Crystal record: SnSiGe2Te6 (P3)

SnSiGe2Te6 was derived from Ge2Te3 (P-31m) by replacing 50% of the Ge by Si in an ordered pattern, then replacing 50% of the Si by Sn in an ordered pattern.

Our DFT code relaxed the cell in r2SCAN+rVV10, with our DFT code's soft PAW datasets, plane waves to 500 eV, Gaussian smearing of 0.1 eV. That geometry also served for the hybrid HSE06 (our DFT code) and LDA (Quantum ESPRESSO). A copy was also relaxed with rVV10 (our DFT code).

Computing times, on virtual CPUs of a shared AMD EPYC server
Method | k-points | One run
r2SCAN+rVV10 (our DFT code) | 5×5×4 | 80 s on 1 CPU
rVV10 (our DFT code) | 5×5×4 | 59 s on 1 CPU
LDA (Quantum ESPRESSO) | 5×5×4 | not given
r2SCAN (GPAW) | 5×5×4 | not given
HSE06 (our DFT code) | 5×5×4 | 2.9 min on 6 CPUs
One run is the wall time to compute the 10-atom cell from scratch, at fixed geometry with those k-points, plus any analysis of its bands, orbitals and charges, which differs between methods.

HSE06 tends to make a metal's bands too wide and its moments too large, so a GGA is often nearer to measurement. The density of states is a broadened average over interpolated bands, and can be 20% or more from the value at the Fermi level itself.

{"space_group": "P3 (No. 143)", "abc_angstrom": [7.023, 7.023, 7.16], "angles": [90, 90, 120], "sites": [["Sn", "1b", 0.3333, 0.6667, 0.0001], ["Ge", "1c", 0.6667, 0.3333, 0.9918], ["Si", "1a", 0, 0, 0.1716], ["Ge", "1a", 0, 0, 0.8417], ["Te", "3d", 0.3449, 0.0048, 0.2695], ["Te", "3d", 0.6527, 0.0046, 0.7288]]}

Property | Method and value
Volume per atom (Å³) | r2SCAN+rVV10 gives 30.58, rVV10 gives 31.67
Bulk modulus (GPa) | rVV10 gives 30
Density of states within 0.4 eV of E_F (states/eV per atom) | r2SCAN+rVV10 gives 0.30, HSE06 gives 0.24, rVV10 gives 0.42, LDA gives 0.36
Shear modulus (GPa) | rVV10 gives 10

It has no band gap in r2SCAN+rVV10, and the states at the Fermi level are mainly Te p. It has none in HSE06 either.

At 0 K, r2SCAN+rVV10 finds no imaginary vibration at the zone centre.